Relaxed structures: HfZr3S8

Hydrostatic pressure was applied to HfZr3S8. The atoms and the lattice relaxed at each pressure.

HfZr3S8 (P-42m), at 1.5 GPa, relaxed in PBE (GPAW):
{"group": "P-42m", "cell": {"a": 6.245, "c": 6.25}, "sites": [["Hf", "1a", 0, 0, 0], ["S", "4n", 0.2272, 0.2272, 0.2258], ["S", "4n", 0.2877, 0.2877, 0.7115], ["Zr", "1d", 0.5, 0.5, 0], ["Zr", "2f", 0, 0.5, 0.5]]}

HfZr3S8 (P-42m), at 3 GPa, relaxed in PBE (GPAW):
{"group": "P-42m", "cell": {"a": 6.216, "c": 6.221}, "sites": [["Hf", "1a", 0, 0, 0], ["S", "4n", 0.2277, 0.2277, 0.2263], ["S", "4n", 0.2868, 0.2868, 0.7125], ["Zr", "1d", 0.5, 0.5, 0], ["Zr", "2f", 0, 0.5, 0.5]]}

HfZr3S8 (P-42m), at 6 GPa, relaxed in PBE (GPAW):
{"group": "P-42m", "cell": {"a": 6.163, "c": 6.167}, "sites": [["Hf", "1a", 0, 0, 0], ["S", "4n", 0.2285, 0.2285, 0.2274], ["S", "4n", 0.285, 0.285, 0.7143], ["Zr", "1d", 0.5, 0.5, 0], ["Zr", "2f", 0, 0.5, 0.5]]}
